Crystal record: Ge3S3SeTe2 (P31m)

This crystal was built from Hf3S3SeTe2 (P31m; itself made from HfSTe by substitution) by replacing Hf by Ge.

The geometry is from r2SCAN+D3(BJ) (500 eV cutoff) under symmetry constraints. Values from the hybrid HSE06+D3(BJ) and rVV10 follow a separate relaxation.

Computing times, on virtual CPUs of a shared Intel Xeon server
Method | k-points | One run
r2SCAN+D3(BJ) | 6×6×6 | 2.5 min on 1 CPU
rVV10 | 6×6×6 | 60 s on 1 CPU
r2SCAN+D3(BJ)-ATM | 6×6×6 | 91 s on 1 CPU
HSE06+D3(BJ) | 6×6×6 | 2.6 min on 6 CPUs
One run is the wall time to compute the 9-atom cell from scratch, at fixed geometry with those k-points, plus any analysis of its bands, orbitals and charges, which differs between methods.

A machine-learned potential finds that this structure, once disturbed, distorts and gains at least 37 meV per atom. The formation energy's elemental references include the S8 molecule. HSE06+D3(BJ): In tests on layered crystals, this functional made a layer's own lattice about 1% too small, and put the layers about 3% too close. HSE06+D3(BJ) tends to make a metal's bands too wide and its moments too large, so a GGA is often nearer to measurement. The density of states is a broadened average over interpolated bands, and can be 20% or more from the value at the Fermi level itself.

The crystal is trigonal (P31m). Its primitive cell in fractional coordinates:
a, b, c = 6.165, 6.165, 6.346 Å; α, β, γ = 90°, 90°, 120°
S 0 0.332 0.2327
S 0.332 0 0.2327
S 0.668 0.668 0.2327
Se 0 0 0.7715
Te 0.6667 0.3333 0.7333
Te 0.3333 0.6667 0.7333
Ge 0 0.6744 0.0213
Ge 0.3256 0.3256 0.0213
Ge 0.6744 0 0.0213

Property | Method and value
Formation energy (eV/atom) | r2SCAN+D3(BJ) gives −0.095, HSE06+D3(BJ) gives −0.118, rVV10 gives −0.083
Volume per atom (Å³) | r2SCAN+D3(BJ) gives 23.21, HSE06+D3(BJ) gives 21.66, rVV10 gives 24.15
Density of states at E_F (states/eV per atom) | r2SCAN+D3(BJ) gives 0.46, HSE06+D3(BJ) gives 0.32, rVV10 gives 0.79
Highest phonon at Γ (cm⁻¹) | r2SCAN+D3(BJ) gives 327, rVV10 gives 308

It has no band gap in r2SCAN+D3(BJ), and the states at the Fermi level are mainly Te p and S p. It has none in HSE06+D3(BJ) either.

At 0 K, r2SCAN+D3(BJ) finds no imaginary vibration at the zone centre, though rVV10 finds it unstable, with imaginary vibration at the zone centre (down to 64i cm⁻¹).